Relaxed structures: Ru4GeSi

Hydrostatic pressure was applied to Ru4GeSi. The atoms and the lattice relaxed at each pressure.

Ru4GeSi (P-6m2), at 2 GPa, spin-polarized, relaxed in PBEsol (VASP):
{"group": "P-6m2", "cell": {"a": 4.193, "c": 5.232}, "sites": [["Ge", "1c", "1/3", "2/3", 0], ["Ru", "1a", 0, 0, 0], ["Ru", "1d", "1/3", "2/3", 0.5], ["Ru", "2i", "2/3", "1/3", 0.2537], ["Si", "1b", 0, 0, 0.5]]}

Ru4GeSi (P-6m2), at 4 GPa, spin-polarized, relaxed in PBEsol (VASP):
{"group": "P-6m2", "cell": {"a": 4.182, "c": 5.221}, "sites": [["Ge", "1c", "1/3", "2/3", 0], ["Ru", "1a", 0, 0, 0], ["Ru", "1d", "1/3", "2/3", 0.5], ["Ru", "2i", "2/3", "1/3", 0.2536], ["Si", "1b", 0, 0, 0.5]]}

Ru4GeSi (P-6m2), at 6 GPa, spin-polarized, relaxed in PBEsol (VASP):
{"group": "P-6m2", "cell": {"a": 4.172, "c": 5.207}, "sites": [["Ge", "1c", "1/3", "2/3", 0], ["Ru", "1a", 0, 0, 0], ["Ru", "1d", "1/3", "2/3", 0.5], ["Ru", "2i", "2/3", "1/3", 0.2536], ["Si", "1b", 0, 0, 0.5]]}
